Crystal record: Nb4Pt5Pd (P4/mmm)

This crystal was derived from V4Pt5Pd (P4/mmm) by replacing V by Nb.

Method
Our DFT code relaxed the cell in r2SCAN, with our DFT code's soft PAW datasets, plane waves to 500 eV, Gaussian smearing of 0.1 eV. A copy was also relaxed with the hybrid HSE06 (our DFT code), PBEsol (our DFT code) and the machine-learned potential PET-MAD-S 1.6.

Computing times, on virtual CPUs of a shared AMD EPYC server
Method | k-points | One run
r2SCAN (our DFT code) | 12×12×2 | 83 s on 1 CPU
r2SCAN (VASP) | 12×12×2 | not given
PBEsol (our DFT code) | 12×12×2 | 46 s on 1 CPU
r2SCAN+SOC (our DFT code) | 12×12×2 | 1.8 min on 2 CPUs
MS1 (VASP) | 12×12×2 | not given
HSE06 (our DFT code) | 11×11×2 | 40 s on 8 CPUs
PET-MAD-S 1.6 | n/a | under 1 s on 1 CPU
One run is the wall time to compute the 10-atom cell from scratch, at fixed geometry with those k-points, plus any analysis of its bands, orbitals and charges, which differs between methods.

HSE06 tends to make a metal's bands too wide and its moments too large, so a GGA is often nearer to measurement. The density of states is a broadened average over interpolated bands, and can be 20% or more from the value at the Fermi level itself.

Structure
data_Nb4Pt5Pd
_symmetry_space_group_name_H-M 'P4/mmm'
_symmetry_Int_Tables_number 123
_cell_length_a 2.801
_cell_length_b 2.801
_cell_length_c 20.34
_cell_angle_alpha 90
_cell_angle_beta 90
_cell_angle_gamma 90
loop_
_atom_site_label
_atom_site_fract_x
_atom_site_fract_y
_atom_site_fract_z
Nb1 0 0 0.1966
Nb2 0 0 0.3987
Pd1 0 0 0
Pt1 0.5 0.5 0.5
Pt2 0.5 0.5 0.1001
Pt3 0.5 0.5 0.2974

Properties
Property | r2SCAN | HSE06 | PBEsol | PET-MAD-S 1.6
Formation energy (eV/atom) | −0.621 | −0.681 | −0.589 | −0.608
Volume per atom (Å³) | 15.96 | 15.79 | 15.64 | 16.05
Bulk modulus (GPa) | n/a | n/a | 250 | 204
Density of states at E_F (states/eV per atom) | 0.64 | 0.47 | 0.68 | n/a
Shear modulus (GPa) | n/a | n/a | 111 | 97
Debye temperature from elasticity (K) | n/a | n/a | 357 | 335
Highest phonon at Γ (cm⁻¹) | n/a | n/a | 238 | 236

It has no band gap in r2SCAN, and the states at the Fermi level are mainly Nb d and Pt d. It has none in HSE06 either.

Stability
At 0 K, PBEsol finds no imaginary vibration at the zone centre.